Relaxed structures: WAs2

Biaxial strain was applied to WAs2 in the (010) plane. Positive strain is tensile. The atoms and the rest of the lattice relaxed, so that the only stress is the imposed one.

WAs2 (C2/m), -0.8% biaxial strain in the (010) plane, relaxed in PBE:
{"group": "C2/m", "cell": {"a": 9.093, "b": 3.371, "c": 7.681, "beta": 119.19}, "sites": [["As", "4i", 0.0968, 0.5, 0.8908], ["As", "4i", 0.1462, 0, 0.5333], ["W", "4i", 0.1519, 0, 0.2]]}

WAs2 (C2/m), -1.6% biaxial strain in the (010) plane, relaxed in PBE:
{"group": "C2/m", "cell": {"a": 9.02, "b": 3.396, "c": 7.619, "beta": 119.19}, "sites": [["As", "4i", 0.0966, 0.5, 0.89], ["As", "4i", 0.1464, 0, 0.5338], ["W", "4i", 0.1521, 0, 0.1995]]}

WAs2 (C2/m), -2.4% biaxial strain in the (010) plane, relaxed in PBE:
{"group": "C2/m", "cell": {"a": 8.947, "b": 3.424, "c": 7.557, "beta": 119.19}, "sites": [["As", "4i", 0.0961, 0.5, 0.8892], ["As", "4i", 0.1468, 0, 0.5345], ["W", "4i", 0.1522, 0, 0.1989]]}

WAs2 (C2/m), -2.4% biaxial strain in the (010) plane, other dimensions held, relaxed in PBE:
{"group": "C2/m", "cell": {"a": 8.947, "b": 3.351, "c": 7.557, "beta": 119.19}, "sites": [["As", "4i", 0.0969, 0.5, 0.889], ["As", "4i", 0.1454, 0, 0.533], ["W", "4i", 0.1525, 0, 0.1996]]}
